Crystal record: NaGdGeO4 (Pnma)

The starting structure is Materials Project mp-18547.

VASP relaxed the atoms and the lattice in PBE+U, with PBE PAW potentials (O, Na_pv, Ge_d, Gd), a 520 eV cutoff, Gaussian smearing of 0.05 eV, U = 6 eV on Gd f and 2×4×4 k-points along the computed cell's own vectors. The spins are collinear and spin–orbit coupling is left out, so no moment has an orbital part. An atom's moment is the part within a sphere round it, so the atoms' moments needn't add up to the cell's. In a test, a search of spin orders like the one below ended with antiparallel spins for three in four known antiferromagnets, and with parallel ones for seven in eight ferromagnets.

Computing times, on virtual CPUs of a shared server
Method | k-points | Work | Runs | Total CPU time
PBE+U (VASP) | 2×4×4 | 1 cell of 28 atoms, relaxed | 4 | 14 h
A total includes any relaxation, mostly from another method's geometry, and further runs for band edges, spin states, other properties or references, whose cells and meshes can differ.

The PBE+U formation energy is against the pure elements, each relaxed by the same method. It includes the fitted corrections of Wang et al. (2021) that the Materials Project uses: −0.687 eV for each O. In a test on known compounds, such values lay typically 0.05 eV per atom from measured enthalpies, and over 0.18 in one case of ten. It doesn't show whether the crystal is stable against other compounds.

Property | Method and value
Net spin moment of the 28-atom cell | PBE+U gives 28.00 μB
Formation energy | PBE+U gives −2.834 eV/atom
Volume | PBE+U gives 14.75 Å³ per atom

In PBE+U the state given has parallel spins, and a gap at the computed k-points. Its spins started with sizes of 7 μB on Gd. The crystal was first relaxed from a start with parallel spins, and two other patterns of signs were then tried at that geometry. The first state is the one given. The nearest other had antiparallel spins that cancel, and lay within 1 meV per atom of Gd of it, above or below. So small a difference leaves the true order open. The relaxation kept the symmetry of the atoms and their starting spins. Any distortions of under 0.02 Å were then averaged out.

The crystal is orthorhombic (Pnma). Its 28-atom cell in fractional coordinates:
a, b, c = 11.653, 6.606, 5.364 Å; α, β, γ = 90°, 90°, 90°
O 0.6722 0.4557 0.7919
O 0.8278 0.5443 0.2919
O 0.3278 0.9557 0.2081
O 0.1722 0.0443 0.7081
O 0.3278 0.5443 0.2081
O 0.1722 0.4557 0.7081
O 0.6722 0.0443 0.7919
O 0.8278 0.9557 0.2919
O 0.5445 0.75 0.1787
O 0.9555 0.25 0.6787
O 0.4555 0.25 0.8213
O 0.0445 0.75 0.3213
O 0.3907 0.75 0.7318
O 0.1093 0.25 0.2318
O 0.6093 0.25 0.2682
O 0.8907 0.75 0.7682
Na 0 0 0
Na 0 0.5 0
Na 0.5 0 0.5
Na 0.5 0.5 0.5
Ge 0.5963 0.25 0.9429
Ge 0.0963 0.25 0.5571
Ge 0.4037 0.75 0.0571
Ge 0.9037 0.75 0.4429
Gd 0.7217 0.75 0.0024
Gd 0.2783 0.25 0.9976
Gd 0.2217 0.75 0.4976
Gd 0.7783 0.25 0.5024

Spin moments in μB, in the same order of atoms:
PBE+U: −0.02 −0.02 −0.02 −0.02 −0.02 −0.02 −0.02 −0.02 −0.01 −0.01 −0.01 −0.01 −0.01 −0.01 −0.01 −0.01 0.00 0.00 0.00 0.00 0.00 0.00 0.00 0.00 6.84 6.84 6.84 6.84

The measured lattice constant c is 5.3012 Å at 295 K (Zhang et al., 2025), while PBE+U gives 5.364 Å. The measured lattice constant b is 6.5334 Å at 295 K (Zhang et al., 2025), while PBE+U gives 6.606 Å. The measured lattice constant a is 11.5487 Å at 295 K (Zhang et al., 2025), while PBE+U gives 11.653 Å. The measured saturation moment per atom is 1.01 μB at 0 K (Zhang et al., 2025; it includes the orbital moment), while PBE+U gives 1.00 μB.